Orthorhombic Zr2CrTiMn2 from first principles

Zr2CrTiMn2 was modelled from Zr2CrMn3 (P63/mmc) by replacing 33.3% of the Mn by Ti in an ordered pattern.

Method
PBEsol: plane-wave DFT (our DFT code), gave the structure
HSE06: hybrid DFT (our DFT code), relaxed for itself
PET-OMat-S: machine-learned potential, relaxed for itself
r2SCAN: meta-GGA DFT (VASP), at the PBEsol geometry

Computing times, on virtual CPUs of a shared AMD EPYC server
Method | k-points | One run
PBEsol (our DFT code) | 8×8×4 | 61 s on 1 CPU
r2SCAN (VASP) | 8×8×4 | not given
HSE06 (our DFT code) | 8×8×4 | 83 s on 8 CPUs
HISS (our DFT code) | 8×8×4 | 1.8 min on 8 CPUs
PET-OMat-S | n/a | under 1 s on 1 CPU
One run is the wall time to compute the 12-atom cell from scratch, at fixed geometry with those k-points, plus any analysis of its bands, orbitals and charges, which differs between methods.

The properties listed below are for a state with no moment on Cr or Mn. The formation energy's elemental references include antiferromagnetic fcc Mn. HSE06 tends to make a metal's bands too wide and its moments too large, so a GGA is often nearer to measurement. The density of states is a broadened average over interpolated bands, and can be 20% or more from the value at the Fermi level itself. A review of the runs doubts the formation energy from r2SCAN (VASP), as a missing or small moment may come from starting with too little spin, or none.

Properties
Property | PBEsol | HSE06 | PET-OMat-S | r2SCAN
Formation energy (eV/atom) | −0.140 | 0.767 | −0.148 | n/a
Volume per atom (Å³) | 14.99 | 15.20 | 15.55 | n/a
Bulk modulus (GPa) | 174 | n/a | 128 | n/a
Density of states within 0.4 eV of E_F (states/eV per atom) | 1.02 | 0.55 | n/a | 0.90
Shear modulus (GPa) | 36 | n/a | 35 | n/a
Debye temperature from elasticity (K) | 304 | n/a | 301 | n/a

It has no band gap in PBEsol. It has none in HSE06 or HISS either.

Stability
At 0 K, PBEsol finds no imaginary vibration at the zone centre.

Structure
data_Zr2CrTiMn2
_symmetry_space_group_name_H-M 'Cmcm'
_symmetry_Int_Tables_number 63
_cell_length_a 5.034
_cell_length_b 8.905
_cell_length_c 8.023
_cell_angle_alpha 90
_cell_angle_beta 90
_cell_angle_gamma 90
loop_
_atom_site_label
_atom_site_fract_x
_atom_site_fract_y
_atom_site_fract_z
Cr1 0 0 0
Mn1 0.2476 0.0809 0.25
Ti1 0 0.1724 0.75
Zr1 0 0.3368 0.0592